Relaxed structures: BaMgCoGa2

Superlattices of BaMgCoGa2 and SrMgCoGa2 were built with (001) interfaces. Each has n planes of Ba and then n of Sr, and n was varied. Each stands free: its atoms and lattice relaxed, so the two kinds of layer share one in-plane lattice. The two pure crystals are given unstrained, in the same structure.

BaMgCoGa2 (P4/mmm), unstable to distortion according to a learned potential, relaxed in SOGGA (VASP):
{"group": "P4/mmm", "cell": {"a": 4.637, "c": 4.851}, "sites": [["Ba", "1a", 0, 0, 0], ["Co", "1d", 0.5, 0.5, 0.5], ["Ga", "2e", 0, 0.5, 0.5], ["Mg", "1c", 0.5, 0.5, 0]]}

BaMgCoGa2 (P4/mmm), unstable to distortion according to a learned potential, relaxed in r2SCAN (our DFT code):
{"group": "P4/mmm", "cell": {"a": 4.69, "c": 4.903}, "sites": [["Ba", "1a", 0, 0, 0], ["Co", "1d", 0.5, 0.5, 0.5], ["Ga", "2e", 0, 0.5, 0.5], ["Mg", "1c", 0.5, 0.5, 0]]}

BaSrMg2Co2Ga4 (P4/mmm), 1 + 1 superlattice, unstable to distortion according to a learned potential, relaxed in SOGGA (VASP):
{"group": "P4/mmm", "cell": {"a": 4.614, "c": 9.621}, "sites": [["Ba", "1b", 0, 0, 0.5], ["Co", "2h", 0.5, 0.5, 0.2485], ["Ga", "4i", 0, 0.5, 0.2474], ["Mg", "1c", 0.5, 0.5, 0], ["Mg", "1d", 0.5, 0.5, 0.5], ["Sr", "1a", 0, 0, 0]]}

BaSrMg2Co2Ga4 (P4/mmm), 1 + 1 superlattice, unstable to distortion according to a learned potential, relaxed in r2SCAN (our DFT code):
{"group": "P4/mmm", "cell": {"a": 4.66, "c": 9.696}, "sites": [["Ba", "1b", 0, 0, 0.5], ["Co", "2h", 0.5, 0.5, 0.2481], ["Ga", "4i", 0, 0.5, 0.2458], ["Mg", "1c", 0.5, 0.5, 0], ["Mg", "1d", 0.5, 0.5, 0.5], ["Sr", "1a", 0, 0, 0]]}

BaSrMg2Co2Ga4 (P4/mmm), 2 + 2 superlattice, relaxed in PBEsol (our DFT code):
{"group": "P4/mmm", "cell": {"a": 4.628, "c": 19.272}, "sites": [["Ba", "2g", 0, 0, 0.3732], ["Co", "1c", 0.5, 0.5, 0], ["Co", "1d", 0.5, 0.5, 0.5], ["Co", "2h", 0.5, 0.5, 0.2481], ["Ga", "2e", 0, 0.5, 0.5], ["Ga", "2f", 0, 0.5, 0], ["Ga", "4i", 0, 0.5, 0.2469], ["Mg", "2h", 0.5, 0.5, 0.124], ["Mg", "2h", 0.5, 0.5, 0.374], ["Sr", "2g", 0, 0, 0.1232]]}

BaSrMg2Co2Ga4 (P4/mmm), 2 + 2 superlattice, relaxed in SOGGA (VASP):
{"group": "P4/mmm", "cell": {"a": 4.612, "c": 19.22}, "sites": [["Ba", "2g", 0, 0, 0.3735], ["Co", "1c", 0.5, 0.5, 0], ["Co", "1d", 0.5, 0.5, 0.5], ["Co", "2h", 0.5, 0.5, 0.2482], ["Ga", "2e", 0, 0.5, 0.5], ["Ga", "2f", 0, 0.5, 0], ["Ga", "4i", 0, 0.5, 0.2474], ["Mg", "2h", 0.5, 0.5, 0.124], ["Mg", "2h", 0.5, 0.5, 0.3741], ["Sr", "2g", 0, 0, 0.1236]]}

BaSrMg2Co2Ga4 (P4/mmm), 2 + 2 superlattice, relaxed in r2SCAN (our DFT code):
{"group": "P4/mmm", "cell": {"a": 4.661, "c": 19.373}, "sites": [["Ba", "2g", 0, 0, 0.3729], ["Co", "1c", 0.5, 0.5, 0], ["Co", "1d", 0.5, 0.5, 0.5], ["Co", "2h", 0.5, 0.5, 0.2477], ["Ga", "2e", 0, 0.5, 0.5], ["Ga", "2f", 0, 0.5, 0], ["Ga", "4i", 0, 0.5, 0.2462], ["Mg", "2h", 0.5, 0.5, 0.1238], ["Mg", "2h", 0.5, 0.5, 0.3738], ["Sr", "2g", 0, 0, 0.1228]]}

SrMgCoGa2 (P4/mmm), spin-polarized, unstable to distortion according to a learned potential, relaxed in SOGGA (VASP):
{"group": "P4/mmm", "cell": {"a": 4.591, "c": 4.763}, "sites": [["Co", "1d", 0.5, 0.5, 0.5], ["Ga", "2e", 0, 0.5, 0.5], ["Mg", "1c", 0.5, 0.5, 0], ["Sr", "1a", 0, 0, 0]]}

SrMgCoGa2 (P4/mmm), spin-polarized, unstable to distortion according to a learned potential, relaxed in r2SCAN (our DFT code) (doubtful):
{"group": "P4/mmm", "cell": {"a": 4.641, "c": 4.811}, "sites": [["Co", "1d", 0.5, 0.5, 0.5], ["Ga", "2e", 0, 0.5, 0.5], ["Mg", "1c", 0.5, 0.5, 0], ["Sr", "1a", 0, 0, 0]]}
